Relaxed structures: MgGaSiN3

Biaxial strain was applied to MgGaSiN3 in the (001) plane. Positive strain is tensile. Indices refer to the conventional cell of the ordered crystal (Cc). The atoms and the rest of the lattice relaxed, so that the only stress is the imposed one.

MgGaSiN3 (Cc), relaxed in HSE06 (VASP):
{"group": "Cc", "cell": {"a": 9.499, "b": 5.491, "c": 4.98, "beta": 90.05}, "sites": [["Ga", "4a", 0.0021, 0.3337, 0.9928], ["Mg", "4a", 0.3315, 0.3315, 0.9816], ["N", "4a", 0.0231, 0.3308, 0.3807], ["N", "4a", 0.1543, 0.1305, 0.8425], ["N", "4a", 0.3221, 0.2993, 0.4019], ["Si", "4a", 0.1668, 0.1616, 0.4885]]}

MgGaSiN3 (Cc), -1% biaxial strain in the (001) plane, relaxed in HSE06 (VASP):
{"group": "Cc", "cell": {"a": 9.404, "b": 5.437, "c": 5.01, "beta": 90.04}, "sites": [["Ga", "4a", 0.4979, 0.1665, 0.5056], ["Mg", "4a", 0.1687, 0.1686, 0.5154], ["N", "4a", 0.1776, 0.1995, 0.1], ["N", "4a", 0.3452, 0.3687, 0.6592], ["N", "4a", 0.4776, 0.1694, 0.1205], ["Si", "4a", 0.3331, 0.3383, 0.0113]]}

MgGaSiN3 (Cc), -1% biaxial strain in the (001) plane, relaxed in PBEsol (VASP):
{"group": "Cc", "cell": {"a": 9.42, "b": 5.447, "c": 5.025, "beta": 90.07}, "sites": [["Ga", "4a", 0.0022, 0.3336, 0.9946], ["Mg", "4a", 0.3314, 0.3311, 0.9848], ["N", "4a", 0.0221, 0.3313, 0.3789], ["N", "4a", 0.1546, 0.132, 0.8414], ["N", "4a", 0.3229, 0.301, 0.3994], ["Si", "4a", 0.1669, 0.1619, 0.4889]]}

MgGaSiN3 (Cc), -1% biaxial strain in the (001) plane, relaxed in r2SCAN (VASP):
{"group": "Cc", "cell": {"a": 9.411, "b": 5.442, "c": 5.019, "beta": 90.04}, "sites": [["Ga", "4a", 0.4979, 0.1667, 0.5054], ["Mg", "4a", 0.1687, 0.1687, 0.5152], ["N", "4a", 0.1778, 0.1986, 0.101], ["N", "4a", 0.3447, 0.3687, 0.6592], ["N", "4a", 0.4779, 0.1699, 0.12], ["Si", "4a", 0.333, 0.3382, 0.0112]]}

MgGaSiN3 (Cc), +1% biaxial strain in the (001) plane, relaxed in HSE06 (VASP):
{"group": "Cc", "cell": {"a": 9.594, "b": 5.546, "c": 4.949, "beta": 90.07}, "sites": [["Ga", "4a", 0.4979, 0.1661, 0.5086], ["Mg", "4a", 0.1684, 0.1684, 0.5215], ["N", "4a", 0.1781, 0.2019, 0.0962], ["N", "4a", 0.3462, 0.3703, 0.656], ["N", "4a", 0.4761, 0.169, 0.1181], ["Si", "4a", 0.3333, 0.3385, 0.0116]]}

MgGaSiN3 (Cc), +1% biaxial strain in the (001) plane, relaxed in PBEsol (VASP):
{"group": "Cc", "cell": {"a": 9.61, "b": 5.557, "c": 4.961, "beta": 90.09}, "sites": [["Ga", "4a", 0.4979, 0.1659, 0.5085], ["Mg", "4a", 0.1683, 0.1687, 0.5215], ["N", "4a", 0.1776, 0.2014, 0.0967], ["N", "4a", 0.3464, 0.3696, 0.6552], ["N", "4a", 0.4765, 0.1683, 0.1186], ["Si", "4a", 0.3333, 0.3382, 0.0115]]}

MgGaSiN3 (Cc), +1% biaxial strain in the (001) plane, relaxed in r2SCAN (VASP):
{"group": "Cc", "cell": {"a": 9.602, "b": 5.552, "c": 4.957, "beta": 90.07}, "sites": [["Ga", "4a", 0.002, 0.3338, 0.9913], ["Mg", "4a", 0.3316, 0.3315, 0.9786], ["N", "4a", 0.0235, 0.3304, 0.3824], ["N", "4a", 0.1544, 0.1297, 0.8442], ["N", "4a", 0.3217, 0.2991, 0.403], ["Si", "4a", 0.1669, 0.1616, 0.4886]]}

MgGaSiN3 (Cc), +2% biaxial strain in the (001) plane, relaxed in HSE06 (VASP):
{"group": "Cc", "cell": {"a": 9.689, "b": 5.601, "c": 4.918, "beta": 90.08}, "sites": [["Ga", "4a", 0.4979, 0.1659, 0.51], ["Mg", "4a", 0.1684, 0.1685, 0.5246], ["N", "4a", 0.1783, 0.203, 0.0942], ["N", "4a", 0.3466, 0.3711, 0.6545], ["N", "4a", 0.4754, 0.1688, 0.1169], ["Si", "4a", 0.3333, 0.3386, 0.0118]]}

MgGaSiN3 (Cc), +2% biaxial strain in the (001) plane, relaxed in PBEsol (VASP):
{"group": "Cc", "cell": {"a": 9.705, "b": 5.612, "c": 4.929, "beta": 90.1}, "sites": [["Ga", "4a", 0.0021, 0.3342, 0.99], ["Mg", "4a", 0.3318, 0.3312, 0.9754], ["N", "4a", 0.0242, 0.3319, 0.3827], ["N", "4a", 0.1532, 0.1296, 0.8464], ["N", "4a", 0.3221, 0.2975, 0.4054], ["Si", "4a", 0.1667, 0.1617, 0.4882]]}

MgGaSiN3 (Cc), +2% biaxial strain in the (001) plane, relaxed in r2SCAN (VASP):
{"group": "Cc", "cell": {"a": 9.697, "b": 5.607, "c": 4.926, "beta": 90.08}, "sites": [["Ga", "4a", 0.4981, 0.166, 0.5101], ["Mg", "4a", 0.1684, 0.1685, 0.5246], ["N", "4a", 0.1785, 0.2021, 0.095], ["N", "4a", 0.3461, 0.3711, 0.6543], ["N", "4a", 0.4757, 0.1694, 0.1164], ["Si", "4a", 0.3332, 0.3385, 0.0115]]}

MgGaSiN3 (Cc), +2% biaxial strain in the (001) plane, other dimensions held, relaxed in HSE06 (VASP):
{"group": "Cc", "cell": {"a": 9.689, "b": 5.601, "c": 4.979, "beta": 90.05}, "sites": [["Ga", "4a", 0.4979, 0.1658, 0.5086], ["Mg", "4a", 0.1684, 0.1684, 0.5214], ["N", "4a", 0.1783, 0.2033, 0.095], ["N", "4a", 0.3467, 0.3711, 0.6567], ["N", "4a", 0.4754, 0.1689, 0.1184], ["Si", "4a", 0.3334, 0.3389, 0.0119]]}

MgGaSiN3 (Cc), +2% biaxial strain in the (001) plane, other dimensions held, relaxed in PBEsol (VASP):
{"group": "Cc", "cell": {"a": 9.705, "b": 5.612, "c": 4.993, "beta": 90.08}, "sites": [["Ga", "4a", 0.0021, 0.3344, 0.9915], ["Mg", "4a", 0.3317, 0.3313, 0.9786], ["N", "4a", 0.0243, 0.3318, 0.3811], ["N", "4a", 0.1531, 0.1296, 0.8441], ["N", "4a", 0.3222, 0.2972, 0.4046], ["Si", "4a", 0.1666, 0.1614, 0.4882]]}

MgGaSiN3 (Cc), +2% biaxial strain in the (001) plane, other dimensions held, relaxed in r2SCAN (VASP):
{"group": "Cc", "cell": {"a": 9.697, "b": 5.607, "c": 4.988, "beta": 90.06}, "sites": [["Ga", "4a", 0.498, 0.1659, 0.5087], ["Mg", "4a", 0.1684, 0.1685, 0.5213], ["N", "4a", 0.1785, 0.2024, 0.0958], ["N", "4a", 0.3462, 0.371, 0.6565], ["N", "4a", 0.4757, 0.1695, 0.118], ["Si", "4a", 0.3333, 0.3387, 0.0117]]}
